Relaxed structures: SiGe

Films of SiGe with (11-20) faces were cut to different thicknesses. Hydrogen caps every broken bond. Indices refer to the conventional cell of the ordered crystal (R-3m). On the cubic axes of the simpler crystal in which Si and Ge aren't told apart, (11-20) is of the type {110}. The in-plane lattice was held at the bulk's, and all atoms relaxed.

The (11-20) surface of SiGe (R-3m), 6.0 Å film, hydrogen-capped, relaxed in PBE (GPAW):
20
Lattice="6.8656 0 0 -2.2966 6.4829 0 0 0 19.52" pbc="T T F"
H 1.557 0.106 6.529
H 3.012 6.377 6.529
H 0.683 3.159 6.577
H 3.886 3.324 6.577
Ge 4.59 0.424 7.817
Si 4.613 2.835 7.803
Si -0.044 3.648 7.803
Ge -0.021 6.059 7.817
Si 1.109 0.402 9.76
Ge 1.111 2.828 9.76
Ge 3.458 3.655 9.76
Si 3.46 6.081 9.76
Ge 4.59 0.424 11.703
Si 4.613 2.835 11.717
Si -0.044 3.648 11.717
Ge -0.021 6.059 11.703
H 0.683 3.159 12.943
H 3.886 3.324 12.943
H 1.557 0.106 12.991
H 3.012 6.377 12.991

The (11-20) surface of SiGe (R-3m), 9.9 Å film, hydrogen-capped, relaxed in PBE (GPAW):
28
Lattice="6.8656 0 0 -2.2966 6.4829 0 0 0 23.4913" pbc="T T F"
H 1.554 0.11 6.534
H 3.015 6.372 6.534
H 0.688 3.157 6.579
H 3.881 3.326 6.579
Ge 4.589 0.425 7.818
Si 4.614 2.834 7.801
Si -0.045 3.649 7.801
Ge -0.02 6.058 7.818
Si 1.111 0.399 9.766
Ge 1.109 2.828 9.765
Ge 3.46 3.655 9.765
Si 3.458 6.084 9.766
Ge 4.61 0.413 11.746
Si 4.603 2.845 11.746
Si -0.034 3.638 11.746
Ge -0.041 6.07 11.746
Si 1.111 0.399 13.725
Ge 1.109 2.828 13.727
Ge 3.46 3.655 13.727
Si 3.458 6.084 13.725
Ge 4.589 0.425 15.673
Si 4.614 2.834 15.69
Si -0.045 3.649 15.69
Ge -0.02 6.058 15.673
H 0.688 3.157 16.912
H 3.881 3.326 16.912
H 1.554 0.11 16.958
H 3.015 6.372 16.958
